Relaxed structures: LiNaPb2Cl6

The Li and Pb atoms of LiNaPb2Cl6 were arranged in different patterns on the sites that they share. All patterns used one cell of 20 atoms with 6 of these sites, and the atoms and the lattice relaxed.

LiNaPb2Cl6 (R3), R3 order with 100% unlike pairs, relaxed in r2SCAN (VASP):
{"group": "R3", "cell": {"a": 7.065, "c": 18.334}, "sites": [["Cl", "9b", 0.059, 0.3374, 0.0685], ["Cl", "9b", 0.067, 0.7056, 0.5724], ["Li", "3a", 0, 0, 0.9985], ["Na", "3a", 0, 0, 0.5003], ["Pb", "3a", 0, 0, 0.2981], ["Pb", "3a", 0, 0, 0.7964]]}

LiNaPb2Cl6 (R3), R3 order with 100% unlike pairs, relaxed in PBEsol (GPAW):
{"group": "R3", "cell": {"a": 7.02, "c": 18.316}, "sites": [["Cl", "9b", 0.005, 0.3877, 0.2653], ["Cl", "9b", 0.0315, 0.7301, 0.0946], ["Li", "3a", 0, 0, 0.0021], ["Na", "3a", 0, 0, 0.4988], ["Pb", "3a", 0, 0, 0.2031], ["Pb", "3a", 0, 0, 0.7005]]}

LiNaPb2Cl6 (R3), R3 order with 100% unlike pairs, relaxed in HSE06 (VASP):
{"group": "R3", "cell": {"a": 7.113, "c": 18.699}, "sites": [["Cl", "9b", 0.0063, 0.3879, 0.2663], ["Cl", "9b", 0.0306, 0.729, 0.0956], ["Li", "3a", 0, 0, 0.9999], ["Na", "3a", 0, 0, 0.4987], ["Pb", "3a", 0, 0, 0.2005], ["Pb", "3a", 0, 0, 0.699]]}

LiNaPb2Cl6 (R3), R3 order with 38% unlike pairs, relaxed in r2SCAN (VASP):
{"group": "R3", "cell": {"a": 7.097, "c": 36.857}, "sites": [["Cl", "9b", 0.0015, 0.617, 0.632], ["Cl", "9b", 0.012, 0.623, 0.4659], ["Cl", "9b", 0.0529, 0.3738, 0.7164], ["Cl", "9b", 0.0621, 0.3638, 0.2153], ["Li", "3a", 0, 0, 0.0057], ["Li", "3a", 0, 0, 0.0906], ["Na", "3a", 0, 0, 0.2514], ["Na", "3a", 0, 0, 0.7469], ["Pb", "3a", 0, 0, 0.352], ["Pb", "3a", 0, 0, 0.4916], ["Pb", "3a", 0, 0, 0.6067], ["Pb", "3a", 0, 0, 0.8502]]}

LiNaPb2Cl6 (R3), R3 order with 38% unlike pairs, relaxed in PBEsol (GPAW):
{"group": "R3", "cell": {"a": 7.045, "c": 36.826}, "sites": [["Cl", "9b", 0.0066, 0.2889, 0.95], ["Cl", "9b", 0.0243, 0.3002, 0.4512], ["Cl", "9b", 0.0459, 0.712, 0.7008], ["Cl", "9b", 0.0519, 0.7074, 0.8678], ["Li", "3a", 0, 0, 0.909], ["Li", "3a", 0, 0, 0.994], ["Na", "3a", 0, 0, 0.2543], ["Na", "3a", 0, 0, 0.7485], ["Pb", "3a", 0, 0, 0.1513], ["Pb", "3a", 0, 0, 0.3938], ["Pb", "3a", 0, 0, 0.5074], ["Pb", "3a", 0, 0, 0.6482]]}

LiNaPb2Cl6 (R3), R3 order with 38% unlike pairs, relaxed in HSE06 (VASP):
{"group": "R3", "cell": {"a": 7.142, "c": 37.771}, "sites": [["Cl", "9b", 0.0182, 0.6379, 0.4653], ["Cl", "9b", 0.0432, 0.7042, 0.967], ["Cl", "9b", 0.0529, 0.3646, 0.2162], ["Cl", "9b", 0.0534, 0.3775, 0.7161], ["Li", "3a", 0, 0, 0.0064], ["Li", "3a", 0, 0, 0.087], ["Na", "3a", 0, 0, 0.252], ["Na", "3a", 0, 0, 0.7454], ["Pb", "3a", 0, 0, 0.3519], ["Pb", "3a", 0, 0, 0.4945], ["Pb", "3a", 0, 0, 0.6056], ["Pb", "3a", 0, 0, 0.8472]]}

LiNaPb2Cl6 (R3), R3 order with 25% unlike pairs, relaxed in r2SCAN (VASP):
{"group": "R3", "cell": {"a": 7.126, "c": 18.534}, "sites": [["Cl", "9b", 0.003, 0.7134, 0.1026], ["Cl", "9b", 0.0463, 0.3394, 0.2632], ["Li", "3a", 0, 0, 0.199], ["Na", "3a", 0, 0, 0.4956], ["Pb", "3a", 0, 0, 0.6989], ["Pb", "3a", 0, 0, 0.9933]]}

LiNaPb2Cl6 (R3), R3 order with 25% unlike pairs, relaxed in PBEsol (GPAW):
{"group": "R3", "cell": {"a": 7.086, "c": 18.35}, "sites": [["Cl", "9b", 0.002, 0.7154, 0.8967], ["Cl", "9b", 0.007, 0.3789, 0.0696], ["Li", "3a", 0, 0, 0.803], ["Na", "3a", 0, 0, 0.5058], ["Pb", "3a", 0, 0, 0.0064], ["Pb", "3a", 0, 0, 0.3019]]}

LiNaPb2Cl6 (R3), R3 order with 25% unlike pairs, relaxed in HSE06 (VASP):
{"group": "R3", "cell": {"a": 7.181, "c": 18.686}, "sites": [["Cl", "9b", 0.0455, 0.3415, 0.2638], ["Cl", "9b", 0.0471, 0.668, 0.7688], ["Li", "3a", 0, 0, 0.1995], ["Na", "3a", 0, 0, 0.4943], ["Pb", "3a", 0, 0, 0.6972], ["Pb", "3a", 0, 0, 0.9954]]}

LiNaPb2Cl6 (R3), R3 order with 12% unlike pairs, relaxed in r2SCAN (VASP):
{"group": "R3", "cell": {"a": 7.125, "c": 37.425}, "sites": [["Cl", "9b", 0.0078, 0.6274, 0.3657], ["Cl", "9b", 0.0173, 0.3353, 0.6207], ["Cl", "9b", 0.0239, 0.3911, 0.1158], ["Cl", "9b", 0.0561, 0.685, 0.8658], ["Li", "3a", 0, 0, 0.0119], ["Li", "3a", 0, 0, 0.6492], ["Na", "3a", 0, 0, 0.2562], ["Na", "3a", 0, 0, 0.7436], ["Pb", "3a", 0, 0, 0.1454], ["Pb", "3a", 0, 0, 0.3894], ["Pb", "3a", 0, 0, 0.5026], ["Pb", "3a", 0, 0, 0.9138]]}

LiNaPb2Cl6 (R3), R3 order with 12% unlike pairs, relaxed in PBEsol (GPAW):
{"group": "R3", "cell": {"a": 7.027, "c": 37.903}, "sites": [["Cl", "9b", 0.0065, 0.7144, 0.2022], ["Cl", "9b", 0.0147, 0.642, 0.363], ["Cl", "9b", 0.0196, 0.3753, 0.1153], ["Cl", "9b", 0.0338, 0.3507, 0.6219], ["Li", "3a", 0, 0, 0.0033], ["Li", "3a", 0, 0, 0.652], ["Na", "3a", 0, 0, 0.2603], ["Na", "3a", 0, 0, 0.7421], ["Pb", "3a", 0, 0, 0.1493], ["Pb", "3a", 0, 0, 0.3905], ["Pb", "3a", 0, 0, 0.4997], ["Pb", "3a", 0, 0, 0.9117]]}
